Relaxed structures from a DFT study of Er on Si's site in Si (Fd-3m)

They can include metastable forms and reference structures, such as a clean host or a free molecule. Learned potentials proposed many of the starting structures, and made any amorphous part.

A periodic cell (ErSi53, charge -1), relaxed in r2SCAN:
54
Lattice="8.1665 -8.1665 0 8.1665 0 8.1665 0 -8.1665 8.1665" pbc="T T T"
Er 9.271 -7.897 1.405
Si 7.404 -6.033 1.99
Si 4.707 -3.347 1.985
Si 2.845 -1.491 2.811
Si 8.771 -10.221 3.428
Si 6.082 -7.411 3.355
Si 3.387 -4.733 3.378
Si 7.436 -8.775 4.713
Si 4.722 -6.112 4.726
Si 10.14 -6.076 4.717
Si 7.472 -3.359 4.727
Si 2.026 -3.4 4.772
Si 4.779 -0.651 4.786
Si 8.861 -12.955 6.15
Si 6.107 -10.189 6.079
Si 11.563 -10.192 6.126
Si 8.822 -7.461 6.103
Si 3.364 -7.423 6.095
Si 6.094 -4.734 6.078
Si 7.468 -11.558 7.436
Si 4.748 -8.791 7.407
Si 7.453 -6.094 7.447
Si 12.927 -6.108 7.44
Si 10.155 -3.398 7.405
Si 10.19 -8.828 7.46
Si 1.968 -6.206 7.516
Si 4.752 -3.388 7.476
Si 7.59 -0.614 7.521
Si 3.364 -10.176 8.72
Si 6.076 -12.881 8.803
Si 11.531 -12.935 8.765
Si 8.817 -10.194 8.815
Si 14.3 -10.168 8.765
Si 6.105 -7.474 8.82
Si 11.557 -7.459 8.813
Si 8.834 -4.749 8.82
Si 10.189 -11.567 10.153
Si 7.463 -8.837 10.185
Si 12.934 -8.825 10.153
Si 4.738 -6.095 10.154
Si 10.198 -6.107 10.184
Si 7.454 -3.379 10.153
Si 8.78 -12.883 11.525
Si 11.544 -10.179 11.506
Si 11.584 -15.59 11.6
Si 14.282 -12.923 11.552
Si 6.086 -10.191 11.551
Si 8.829 -7.47 11.55
Si 12.903 -11.541 12.872
Si 10.199 -8.833 12.901
Si 7.476 -6.11 12.922
Si 11.555 -12.917 14.244
Si 14.336 -15.659 14.333
Si 8.796 -10.176 14.259

A periodic cell (ErSi53, charge +1), relaxed in r2SCAN:
54
Lattice="8.1665 -8.1665 0 8.1665 0 8.1665 0 -8.1665 8.1665" pbc="T T T"
Er 8.851 -7.475 1.708
Si 4.776 -3.396 2.106
Si 7.006 -5.631 2.272
Si 2.53 -1.154 2.265
Si 8.874 -10.295 3.401
Si 6.034 -7.456 3.401
Si 3.382 -4.784 3.423
Si 7.537 -8.794 4.663
Si 10.169 -6.165 4.655
Si 4.712 -6.118 4.834
Si 2.05 -3.451 4.832
Si 7.497 -3.332 4.835
Si 4.835 -0.668 4.834
Si 6.152 -10.18 6.01
Si 11.59 -10.209 6.127
Si 8.855 -7.477 6.096
Si 6.122 -4.744 6.127
Si 8.86 -12.991 6.18
Si 3.338 -7.472 6.185
Si 7.521 -11.498 7.403
Si 4.83 -8.815 7.405
Si 12.882 -6.138 7.402
Si 10.195 -3.454 7.402
Si 10.218 -8.836 7.45
Si 7.496 -6.116 7.451
Si 4.772 -3.394 7.498
Si 1.918 -6.242 7.619
Si 7.624 -0.545 7.621
Si 6.031 -12.815 8.649
Si 3.519 -10.308 8.653
Si 11.546 -12.951 8.785
Si 8.849 -10.176 8.824
Si 14.33 -10.17 8.786
Si 6.155 -7.486 8.824
Si 11.559 -7.466 8.823
Si 8.864 -4.773 8.824
Si 10.226 -11.545 10.147
Si 12.927 -8.844 10.147
Si 4.786 -6.108 10.146
Si 7.487 -3.406 10.149
Si 7.506 -8.827 10.198
Si 10.206 -6.126 10.195
Si 14.312 -12.934 11.538
Si 11.567 -10.185 11.539
Si 11.674 -15.669 11.561
Si 8.833 -12.826 11.564
Si 6.164 -10.169 11.59
Si 8.857 -7.477 11.577
Si 12.937 -11.562 12.854
Si 10.219 -8.839 12.925
Si 7.493 -6.114 12.924
Si 11.554 -12.947 14.172
Si 14.374 -15.648 14.349
Si 8.853 -10.128 14.349

A periodic cell (ErSi53, atomic moments summing to 0.5 μB), relaxed in r2SCAN:
54
Lattice="8.1665 -8.1665 0 8.1665 0 8.1665 0 -8.1665 8.1665" pbc="T T T"
Er 9.107 -7.75 1.547
Si 7.252 -5.882 2.035
Si 4.642 -3.28 2.046
Si 2.758 -1.388 2.586
Si 8.83 -10.29 3.435
Si 6.087 -7.443 3.353
Si 3.371 -4.753 3.403
Si 7.493 -8.797 4.69
Si 4.74 -6.117 4.743
Si 10.161 -6.127 4.69
Si 7.478 -3.374 4.742
Si 2.014 -3.466 4.841
Si 4.828 -0.649 4.841
Si 6.129 -10.192 6.045
Si 11.575 -10.212 6.125
Si 8.843 -7.478 6.1
Si 3.36 -7.431 6.103
Si 6.106 -4.743 6.089
Si 8.843 -12.999 6.205
Si 7.469 -11.541 7.44
Si 4.79 -8.782 7.375
Si 7.471 -6.107 7.438
Si 12.907 -6.104 7.44
Si 10.149 -3.429 7.373
Si 10.204 -8.839 7.458
Si 4.764 -3.4 7.484
Si 1.967 -6.245 7.571
Si 7.614 -0.614 7.566
Si 3.379 -10.182 8.619
Si 11.543 -12.95 8.774
Si 5.988 -12.792 8.775
Si 8.83 -10.194 8.819
Si 14.315 -10.182 8.776
Si 6.13 -7.481 8.814
Si 11.559 -7.466 8.817
Si 8.846 -4.766 8.813
Si 10.209 -11.567 10.147
Si 12.935 -8.842 10.147
Si 4.768 -6.105 10.149
Si 7.482 -8.833 10.188
Si 10.198 -6.118 10.186
Si 7.472 -3.404 10.151
Si 8.811 -12.887 11.521
Si 11.553 -10.186 11.513
Si 11.653 -15.631 11.601
Si 14.301 -12.938 11.553
Si 6.113 -10.172 11.57
Si 8.838 -7.474 11.562
Si 12.919 -11.553 12.858
Si 10.208 -8.839 12.903
Si 7.485 -6.121 12.937
Si 11.557 -12.933 14.21
Si 8.803 -10.167 14.263
Si 14.364 -15.647 14.375

A periodic cell (ErSi53, atomic moments summing to 0.5 μB), relaxed in r2SCAN:
54
Lattice="8.1665 -8.1665 0 8.1665 0 8.1665 0 -8.1665 8.1665" pbc="T T T"
Er 8.83 -7.474 1.566
Si 4.774 -3.402 2.004
Si 2.498 -1.113 2.33
Si 7.026 -5.641 2.36
Si 8.852 -10.279 3.417
Si 6.05 -7.483 3.42
Si 3.408 -4.76 3.394
Si 7.519 -8.815 4.708
Si 10.197 -6.141 4.705
Si 4.718 -6.126 4.802
Si 2.042 -3.446 4.799
Si 7.504 -3.341 4.799
Si 4.827 -0.664 4.795
Si 6.138 -10.194 6.06
Si 11.592 -10.211 6.108
Si 8.858 -7.476 6.111
Si 6.122 -4.743 6.11
Si 8.888 -12.982 6.165
Si 3.348 -7.445 6.17
Si 7.526 -11.537 7.412
Si 4.794 -8.808 7.415
Si 12.918 -6.147 7.41
Si 10.191 -3.416 7.412
Si 10.226 -8.846 7.454
Si 7.488 -6.108 7.455
Si 4.772 -3.394 7.485
Si 1.95 -6.21 7.591
Si 7.589 -0.579 7.582
Si 6.073 -12.863 8.691
Si 3.478 -10.265 8.697
Si 11.557 -12.941 8.781
Si 8.85 -10.191 8.824
Si 14.32 -10.181 8.783
Si 6.143 -7.483 8.824
Si 11.569 -7.47 8.822
Si 8.864 -4.763 8.823
Si 10.235 -11.551 10.155
Si 7.497 -8.837 10.194
Si 12.934 -8.85 10.154
Si 4.78 -6.101 10.154
Si 10.214 -6.119 10.194
Si 7.483 -3.4 10.155
Si 14.319 -12.94 11.549
Si 11.661 -15.64 11.581
Si 8.867 -12.841 11.585
Si 6.135 -10.202 11.556
Si 11.562 -10.178 11.551
Si 8.855 -7.478 11.565
Si 12.94 -11.561 12.867
Si 10.211 -8.829 12.935
Si 7.502 -6.122 12.934
Si 11.573 -12.928 14.223
Si 14.36 -15.676 14.329
Si 8.828 -10.14 14.332

A periodic cell (ErSi127, charge -1), relaxed in r2SCAN:
128
Lattice="10.8887 -10.8887 0 10.8887 0 10.8887 0 -10.8887 10.8887" pbc="T T T"
Si 10.144 -8.782 2.048
Si 7.477 -6.113 2.042
Si 4.754 -3.392 2.025
Si 2.84 -1.479 2.819
Si 11.513 -12.96 3.439
Si 8.822 -10.153 3.406
Si 6.118 -7.472 3.408
Si 3.387 -4.748 3.396
Si 10.179 -11.532 4.763
Si 7.46 -8.84 4.782
Si 12.896 -8.817 4.761
Si 4.749 -6.109 4.76
Si 10.203 -6.096 4.781
Si 2.02 -3.416 4.787
Si 7.472 -3.385 4.76
Si 4.781 -0.658 4.788
Si 8.847 -12.927 6.126
Si 14.281 -12.918 6.12
Si 6.117 -10.203 6.131
Si 11.567 -10.203 6.131
Si 3.397 -7.473 6.128
Si 8.836 -7.473 6.126
Si 6.115 -4.752 6.126
Si 11.574 -15.683 6.165
Si 10.208 -14.295 7.486
Si 7.482 -11.568 7.487
Si 12.93 -11.567 7.495
Si 4.765 -8.84 7.473
Si 10.2 -8.838 7.486
Si 15.659 -8.845 7.487
Si 2.033 -6.151 7.525
Si 7.478 -6.116 7.492
Si 12.931 -6.12 7.486
Si 4.753 -3.388 7.488
Si 10.203 -3.403 7.473
Si 7.515 -0.669 7.525
Si 8.848 -15.649 8.849
Si 6.125 -12.931 8.85
Si 11.563 -12.928 8.849
Si 3.403 -10.168 8.832
Si 8.844 -10.205 8.85
Si 14.291 -10.2 8.849
Si 6.115 -7.478 8.848
Si 11.569 -7.482 8.849
Si 8.841 -4.754 8.848
Si 11.586 -18.409 8.891
Si 14.289 -15.649 8.85
Si 17.014 -12.926 8.851
Si 10.208 -17.017 10.208
Si 7.483 -14.298 10.21
Si 12.926 -14.288 10.212
Si 10.204 -11.568 10.213
Si 15.653 -11.562 10.212
Si 4.764 -11.537 10.177
Si 2.049 -8.884 10.243
Si 7.478 -8.842 10.209
Si 12.93 -8.842 10.214
Si 18.382 -8.844 10.209
Si 4.77 -6.105 10.217
Si 10.206 -6.117 10.209
Si 15.662 -6.12 10.212
Si 7.469 -3.409 10.217
Si 12.9 -3.402 10.176
Si 10.248 -0.687 10.244
Si 14.288 -18.358 11.538
Si 3.418 -12.945 11.491
Si 19.722 -12.926 11.538
Si 8.821 -18.345 11.571
Si 6.13 -15.654 11.576
Si 11.565 -15.654 11.572
Si 17.014 -15.651 11.579
Si 8.841 -12.931 11.571
Si 14.29 -12.925 11.57
Si 6.122 -10.209 11.574
Si 11.565 -10.204 11.574
Si 17.018 -10.201 11.572
Si 8.847 -7.484 11.569
Si 14.295 -7.479 11.571
Si 11.571 -4.76 11.573
Er 12.006 -21.528 12.192
Si 12.922 -17.022 12.931
Si 10.206 -14.289 12.933
Si 15.651 -14.287 12.935
Si 7.491 -11.565 12.936
Si 12.929 -11.565 12.936
Si 18.387 -11.559 12.93
Si 4.763 -8.818 12.909
Si 10.205 -8.842 12.937
Si 15.654 -8.842 12.933
Si 7.488 -6.126 12.937
Si 12.928 -6.128 12.936
Si 10.181 -3.401 12.91
Si 14.325 -21.041 14.328
Si 17.017 -18.376 14.3
Si 11.516 -18.347 14.294
Si 14.284 -15.654 14.287
Si 19.739 -15.654 14.3
Si 8.836 -15.641 14.296
Si 6.111 -12.914 14.283
Si 11.565 -12.927 14.296
Si 17.018 -12.92 14.286
Si 8.845 -10.202 14.301
Si 14.29 -10.201 14.296
Si 11.566 -7.482 14.3
Si 15.65 -17.011 15.651
Si 12.93 -14.29 15.654
Si 18.374 -14.287 15.651
Si 10.207 -11.563 15.661
Si 15.653 -11.567 15.653
Si 7.488 -8.845 15.67
Si 12.927 -8.844 15.661
Si 10.21 -6.124 15.67
Si 14.291 -18.374 17.014
Si 19.742 -18.378 17.026
Si 17.014 -15.651 17.014
Si 11.565 -15.643 17.019
Si 8.837 -12.922 17.017
Si 14.286 -12.923 17.015
Si 11.569 -10.206 17.027
Si 17.048 -21.098 17.053
Si 18.376 -17.012 18.376
Si 15.651 -14.288 18.373
Si 12.931 -11.568 18.388
Si 10.212 -8.848 18.398
Si 17.014 -18.373 19.738
Si 14.295 -15.652 19.738
Si 11.53 -12.929 19.72
Si 19.774 -21.111 19.78

A periodic cell (ErSi127, charge +1), relaxed in r2SCAN:
128
Lattice="10.8887 -10.8887 0 10.8887 0 10.8887 0 -10.8887 10.8887" pbc="T T T"
Er 11.569 -10.208 1.56
Si 7.448 -6.087 2.052
Si 4.8 -3.438 2.052
Si 9.755 -8.394 2.3
Si 2.493 -1.131 2.297
Si 11.574 -13 3.417
Si 8.779 -10.205 3.417
Si 6.11 -7.486 3.398
Si 3.402 -4.777 3.398
Si 10.233 -11.546 4.741
Si 12.908 -8.872 4.742
Si 7.442 -8.831 4.808
Si 4.759 -6.129 4.776
Si 10.191 -6.081 4.806
Si 2.057 -3.447 4.809
Si 7.491 -3.397 4.777
Si 4.809 -0.697 4.809
Si 8.849 -12.93 6.085
Si 14.298 -12.937 6.135
Si 11.569 -10.208 6.137
Si 3.396 -7.492 6.133
Si 8.84 -7.479 6.136
Si 6.125 -4.763 6.124
Si 11.566 -15.686 6.152
Si 6.091 -10.211 6.151
Si 10.212 -14.278 7.464
Si 7.5 -11.566 7.462
Si 12.936 -11.575 7.49
Si 15.638 -8.851 7.463
Si 4.741 -8.845 7.514
Si 10.202 -8.842 7.49
Si 2.043 -6.148 7.515
Si 7.48 -6.118 7.498
Si 12.926 -6.14 7.462
Si 4.77 -3.408 7.497
Si 10.207 -3.381 7.514
Si 7.508 -0.681 7.514
Si 8.842 -15.634 8.818
Si 6.144 -12.934 8.817
Si 11.563 -12.928 8.843
Si 8.849 -10.215 8.843
Si 14.288 -10.201 8.843
Si 11.576 -7.489 8.843
Si 11.596 -18.412 8.885
Si 14.293 -15.656 8.852
Si 17.018 -12.931 8.853
Si 3.364 -10.18 8.885
Si 6.12 -7.484 8.853
Si 8.845 -4.759 8.853
Si 10.23 -16.978 10.164
Si 7.492 -14.284 10.198
Si 12.932 -14.286 10.2
Si 10.21 -11.568 10.209
Si 15.647 -11.569 10.2
Si 4.798 -11.546 10.163
Si 18.34 -8.869 10.162
Si 7.491 -8.846 10.2
Si 12.928 -8.848 10.21
Si 4.777 -6.11 10.216
Si 10.208 -6.13 10.2
Si 15.645 -6.131 10.198
Si 7.472 -3.416 10.216
Si 12.908 -3.438 10.162
Si 1.994 -8.893 10.315
Si 10.254 -0.633 10.316
Si 8.729 -18.257 11.431
Si 3.519 -13.047 11.43
Si 14.297 -18.368 11.54
Si 6.124 -15.651 11.54
Si 19.729 -12.936 11.54
Si 17.013 -15.653 11.58
Si 11.563 -15.636 11.563
Si 8.848 -12.929 11.567
Si 14.284 -12.922 11.563
Si 6.14 -10.214 11.563
Si 11.569 -10.208 11.571
Si 16.998 -10.202 11.563
Si 8.855 -7.493 11.563
Si 14.29 -7.487 11.567
Si 11.575 -4.778 11.563
Si 12.944 -16.995 12.902
Si 10.212 -14.279 12.931
Si 15.644 -14.284 12.921
Si 7.498 -11.565 12.931
Si 12.929 -11.567 12.932
Si 18.356 -11.583 12.902
Si 15.641 -8.851 12.931
Si 4.781 -8.834 12.902
Si 10.21 -8.848 12.932
Si 7.494 -6.133 12.921
Si 12.927 -6.136 12.931
Si 10.194 -3.42 12.902
Si 14.361 -21.102 14.307
Si 17.025 -18.379 14.288
Si 11.567 -18.307 14.306
Si 19.74 -15.664 14.288
Si 8.847 -15.636 14.287
Si 14.286 -15.64 14.289
Si 6.14 -12.93 14.287
Si 11.57 -12.922 14.297
Si 17 -12.926 14.289
Si 8.855 -10.207 14.297
Si 14.284 -10.207 14.298
Si 11.57 -7.492 14.297
Si 15.656 -17.01 15.627
Si 18.371 -14.295 15.627
Si 12.929 -14.282 15.657
Si 10.214 -11.563 15.662
Si 15.643 -11.569 15.658
Si 12.925 -8.852 15.663
Si 7.495 -8.848 15.657
Si 10.209 -6.134 15.657
Si 17.046 -21.093 17.04
Si 14.292 -18.375 16.974
Si 19.743 -18.383 17.023
Si 17.013 -15.652 16.998
Si 11.572 -15.621 17.039
Si 8.855 -12.923 17.023
Si 14.282 -12.922 17.025
Si 11.569 -10.208 17.033
Si 18.372 -17.011 18.36
Si 15.654 -14.293 18.36
Si 12.927 -11.566 18.402
Si 10.211 -8.85 18.401
Si 16.994 -18.369 19.706
Si 14.295 -15.672 19.705
Si 19.774 -21.124 19.773
Si 11.541 -12.892 19.773

A periodic cell (ErSi53, charge -1), relaxed in r2SCAN:
54
Lattice="8.1665 -8.1665 0 8.1665 0 8.1665 0 -8.1665 8.1665" pbc="T T T"
Er 8.153 -8.121 0.568
Si 2.142 -0.688 2.023
Si 7.495 -5.994 2.065
Si 4.812 -3.359 2.067
Si 8.904 -10.188 3.381
Si 6.155 -7.426 3.389
Si 3.43 -4.739 3.414
Si 7.519 -8.821 4.721
Si 10.232 -6.115 4.746
Si 4.758 -6.138 4.771
Si 2.03 -3.406 4.767
Si 7.527 -3.374 4.825
Si 4.791 -0.649 4.816
Si 8.879 -12.952 6.145
Si 6.157 -10.179 6.106
Si 11.568 -10.211 6.132
Si 8.867 -7.472 6.115
Si 6.127 -4.769 6.133
Si 3.379 -7.452 6.151
Si 6.757 -1.423 6.696
Si 7.506 -11.557 7.462
Si 4.773 -8.833 7.46
Si 10.211 -8.843 7.479
Si 1.844 -6.316 7.525
Si 7.493 -6.13 7.478
Si 12.95 -6.066 7.522
Si 4.664 -3.504 7.49
Si 10.275 -3.4 7.517
Si 11.439 -13.065 8.802
Si 14.182 -10.322 8.844
Si 11.577 -7.471 8.84
Si 8.864 -4.764 8.839
Si 6.14 -12.866 8.883
Si 3.47 -10.207 8.877
Si 8.856 -10.207 8.855
Si 6.127 -7.485 8.851
Si 10.212 -11.6 10.188
Si 7.492 -8.845 10.21
Si 12.95 -8.825 10.199
Si 4.731 -6.134 10.188
Si 10.229 -6.11 10.218
Si 7.504 -3.396 10.199
Si 14.281 -12.934 11.542
Si 11.577 -10.216 11.544
Si 11.574 -15.663 11.588
Si 8.862 -12.909 11.613
Si 6.159 -10.181 11.633
Si 8.856 -7.481 11.573
Si 12.956 -11.55 12.912
Si 10.248 -8.833 12.915
Si 7.501 -6.091 12.912
Si 14.291 -15.567 14.302
Si 11.598 -12.915 14.286
Si 8.947 -10.211 14.309

A periodic cell (ErSi53, charge +1), relaxed in r2SCAN:
54
Lattice="8.1665 -8.1665 0 8.1665 0 8.1665 0 -8.1665 8.1665" pbc="T T T"
Si 2.022 -0.54 1.912
Si 4.74 -3.419 2.055
Si 7.104 -6.098 2.422
Si 8.815 -10.044 3.311
Si 3.312 -4.724 3.402
Si 5.883 -7.562 3.629
Si 1.99 -3.244 4.669
Si 4.77 -0.653 4.744
Si 7.431 -8.866 4.823
Si 10.204 -6.172 4.768
Si 7.462 -3.401 4.764
Si 4.514 -6.002 4.999
Si 8.893 -12.897 5.97
Si 6.132 -10.329 6.142
Si 11.579 -10.183 6.105
Si 8.822 -7.5 6.142
Si 3.34 -7.803 6.158
Si 6.125 -4.729 6.185
Si 2.722 -5.69 6.788
Si 7.53 -11.677 7.514
Si 4.799 -8.981 7.54
Si 10.2 -8.864 7.477
Si 12.908 -6.177 7.468
Si 7.48 -6.13 7.501
Si 10.188 -3.411 7.485
Si 4.839 -3.268 7.514
Si 7.6 -0.536 7.503
Er 8.98 -14.72 8.685
Si 11.693 -12.898 8.803
Si 8.846 -10.242 8.832
Si 14.369 -10.063 8.848
Si 6.12 -7.515 8.837
Si 6.088 -12.999 8.867
Si 3.35 -10.237 8.893
Si 11.537 -7.501 8.859
Si 8.82 -4.746 8.858
Si 10.164 -11.661 10.159
Si 7.473 -8.887 10.189
Si 12.87 -8.865 10.233
Si 4.781 -6.144 10.202
Si 10.176 -6.128 10.197
Si 7.482 -3.337 10.192
Si 11.563 -15.673 11.55
Si 14.314 -12.915 11.534
Si 11.54 -10.314 11.546
Si 8.829 -7.514 11.542
Si 8.813 -12.982 11.604
Si 6.105 -10.22 11.569
Si 12.914 -11.641 12.925
Si 10.127 -8.969 12.855
Si 7.47 -6.148 12.892
Si 14.303 -15.678 14.286
Si 11.538 -12.963 14.308
Si 8.793 -10.216 14.332

A periodic cell (ErSi127, atomic moments summing to 0.5 μB), relaxed in r2SCAN:
128
Lattice="10.8887 -10.8887 0 10.8887 0 10.8887 0 -10.8887 10.8887" pbc="T T T"
Er 11.524 -10.195 1.429
Si 7.466 -6.105 2.028
Si 4.788 -3.426 2.032
Si 2.438 -1.072 2.317
Si 9.766 -8.399 2.376
Si 11.567 -12.995 3.434
Si 8.778 -10.219 3.439
Si 6.126 -7.49 3.402
Si 3.4 -4.765 3.404
Si 10.23 -11.552 4.747
Si 12.917 -8.868 4.747
Si 7.445 -8.855 4.808
Si 4.764 -6.127 4.765
Si 10.217 -6.085 4.807
Si 2.036 -3.442 4.807
Si 7.489 -3.403 4.764
Si 4.805 -0.673 4.805
Si 8.851 -12.926 6.099
Si 14.29 -12.927 6.127
Si 11.57 -10.207 6.133
Si 3.401 -7.489 6.131
Si 8.85 -7.489 6.127
Si 6.126 -4.764 6.126
Si 11.569 -15.684 6.158
Si 6.091 -10.209 6.162
Si 10.21 -14.281 7.472
Si 7.496 -11.568 7.473
Si 12.932 -11.569 7.489
Si 4.738 -8.85 7.512
Si 10.209 -8.846 7.489
Si 15.643 -8.848 7.472
Si 2.04 -6.148 7.508
Si 7.488 -6.126 7.485
Si 12.93 -6.135 7.473
Si 4.763 -3.402 7.485
Si 10.21 -3.379 7.51
Si 7.508 -0.68 7.506
Si 14.293 -15.656 8.849
Si 8.846 -15.639 8.832
Si 6.137 -12.931 8.833
Si 11.568 -12.93 8.847
Si 17.017 -12.932 8.85
Si 8.848 -10.209 8.847
Si 14.292 -10.206 8.847
Si 6.122 -7.485 8.85
Si 11.571 -7.485 8.848
Si 8.845 -4.761 8.85
Si 11.591 -18.402 8.875
Si 3.371 -10.187 8.88
Si 10.23 -16.99 10.173
Si 7.49 -14.287 10.203
Si 12.932 -14.29 10.203
Si 10.211 -11.566 10.205
Si 15.652 -11.571 10.204
Si 4.786 -11.549 10.176
Si 18.352 -8.868 10.173
Si 7.488 -8.845 10.204
Si 12.928 -8.849 10.205
Si 4.772 -6.117 10.213
Si 10.207 -6.125 10.205
Si 15.65 -6.128 10.202
Si 7.477 -3.413 10.213
Si 12.913 -3.425 10.176
Si 1.992 -8.89 10.265
Si 10.245 -0.641 10.25
Si 14.287 -18.38 11.523
Si 8.767 -18.294 11.465
Si 3.489 -13.015 11.472
Si 19.74 -12.928 11.523
Si 6.125 -15.653 11.558
Si 17.013 -15.653 11.571
Si 11.567 -15.644 11.569
Si 8.85 -12.928 11.568
Si 14.29 -12.929 11.57
Si 6.133 -10.211 11.569
Si 11.569 -10.208 11.573
Si 17.006 -10.205 11.568
Si 8.848 -7.487 11.569
Si 14.29 -7.488 11.567
Si 11.573 -4.771 11.569
Si 12.949 -17.007 12.902
Si 10.209 -14.286 12.93
Si 15.652 -14.289 12.928
Si 7.492 -11.569 12.93
Si 12.931 -11.569 12.93
Si 18.371 -11.584 12.901
Si 4.769 -8.832 12.903
Si 10.208 -8.846 12.93
Si 15.648 -8.847 12.93
Si 7.488 -6.125 12.928
Si 12.931 -6.129 12.93
Si 10.196 -3.405 12.903
Si 14.359 -21.091 14.322
Si 17.018 -18.381 14.291
Si 11.586 -18.306 14.327
Si 8.851 -15.654 14.29
Si 19.743 -15.655 14.291
Si 14.286 -15.647 14.293
Si 6.127 -12.927 14.291
Si 11.569 -12.927 14.296
Si 17.011 -12.923 14.292
Si 8.851 -10.209 14.296
Si 14.289 -10.207 14.296
Si 11.571 -7.488 14.296
Si 15.654 -17.012 15.638
Si 18.375 -14.292 15.639
Si 12.93 -14.285 15.657
Si 10.211 -11.566 15.657
Si 15.647 -11.567 15.657
Si 7.492 -8.848 15.656
Si 12.928 -8.849 15.657
Si 10.21 -6.13 15.656
Si 17.045 -21.096 17.046
Si 14.288 -18.378 16.988
Si 19.744 -18.382 17.023
Si 17.014 -15.652 17.008
Si 11.57 -15.62 17.049
Si 8.85 -12.929 17.019
Si 14.284 -12.922 17.024
Si 11.569 -10.208 17.026
Si 18.375 -17.013 18.366
Si 15.653 -14.291 18.367
Si 12.928 -11.564 18.393
Si 10.212 -8.85 18.392
Si 17.001 -18.373 19.721
Si 14.293 -15.666 19.721
Si 19.76 -21.118 19.758
Si 11.551 -12.903 19.763

A periodic cell (ErSi53, atomic moments summing to 0.5 μB), relaxed in r2SCAN:
54
Lattice="8.1665 -8.1665 0 8.1665 0 8.1665 0 -8.1665 8.1665" pbc="T T T"
Er 9.053 -7.732 1.503
Si 4.721 -3.346 1.98
Si 7.242 -5.848 2.071
Si 2.703 -1.32 2.516
Si 6.09 -7.447 3.342
Si 8.841 -10.283 3.401
Si 3.406 -4.759 3.361
Si 7.508 -8.797 4.669
Si 4.742 -6.122 4.736
Si 10.181 -6.124 4.667
Si 7.497 -3.364 4.725
Si 2.05 -3.46 4.786
Si 4.828 -0.665 4.776
Si 6.142 -10.193 6.017
Si 8.866 -12.988 6.144
Si 11.591 -10.211 6.089
Si 8.861 -7.475 6.074
Si 3.365 -7.443 6.098
Si 6.125 -4.745 6.06
Si 7.507 -11.536 7.393
Si 4.805 -8.793 7.362
Si 10.226 -8.84 7.426
Si 7.489 -6.106 7.411
Si 12.925 -6.128 7.39
Si 4.779 -3.403 7.445
Si 10.174 -3.428 7.355
Si 1.961 -6.233 7.537
Si 7.618 -0.599 7.513
Si 3.433 -10.225 8.626
Si 11.555 -12.951 8.738
Si 6.041 -12.829 8.705
Si 14.331 -10.178 8.734
Si 8.855 -10.194 8.789
Si 6.152 -7.484 8.787
Si 11.582 -7.472 8.79
Si 8.868 -4.77 8.787
Si 10.231 -11.566 10.119
Si 12.956 -8.845 10.119
Si 4.785 -6.102 10.112
Si 7.489 -3.401 10.112
Si 7.502 -8.839 10.157
Si 10.221 -6.124 10.157
Si 8.838 -12.874 11.508
Si 14.317 -12.934 11.514
Si 6.13 -10.19 11.523
Si 11.573 -10.187 11.49
Si 8.859 -7.48 11.53
Si 11.658 -15.621 11.558
Si 12.939 -11.555 12.829
Si 10.226 -8.841 12.879
Si 7.5 -6.122 12.891
Si 11.578 -12.93 14.182
Si 8.826 -10.164 14.244
Si 14.366 -15.662 14.305
